Relaxed structures: RuAgO3

In RuAgO3, every Ru atom was replaced by Sb, Ta or Ir. Each began in the structure of RuAgO3, and the atoms and the lattice relaxed within its symmetry.

RuAgO3 (Fd-3m), unstable to distortion according to a learned potential, relaxed in LDA (Quantum ESPRESSO):
{"group": "Fd-3m", "origin": 2, "cell": {"a": 9.888}, "sites": [["Ag", "16c", 0, 0, 0], ["O", "48f", 0.0754, 0.375, 0.875], ["Ru", "16d", 0, 0, 0.5]]}

SbAgO3 (Fd-3m), relaxed in LDA (Quantum ESPRESSO):
{"group": "Fd-3m", "origin": 2, "cell": {"a": 10.198}, "sites": [["Ag", "16d", 0, 0, 0.5], ["O", "48f", 0.0781, 0.375, 0.375], ["Sb", "16c", 0, 0, 0]]}

TaAgO3 (Fd-3m), unstable to distortion according to a learned potential, relaxed in LDA (Quantum ESPRESSO):
{"group": "Fd-3m", "origin": 2, "cell": {"a": 10.293}, "sites": [["Ag", "16c", 0, 0, 0], ["O", "48f", 0.0704, 0.375, 0.875], ["Ta", "16d", 0, 0, 0.5]]}

TaAgO3 (Fd-3m), held on the lattice of RuAgO3, relaxed in LDA (Quantum ESPRESSO):
{"group": "Fd-3m", "origin": 2, "cell": {"a": 9.888}, "sites": [["Ag", "16c", 0, 0, 0], ["O", "48f", 0.0795, 0.375, 0.875], ["Ta", "16d", 0, 0, 0.5]]}
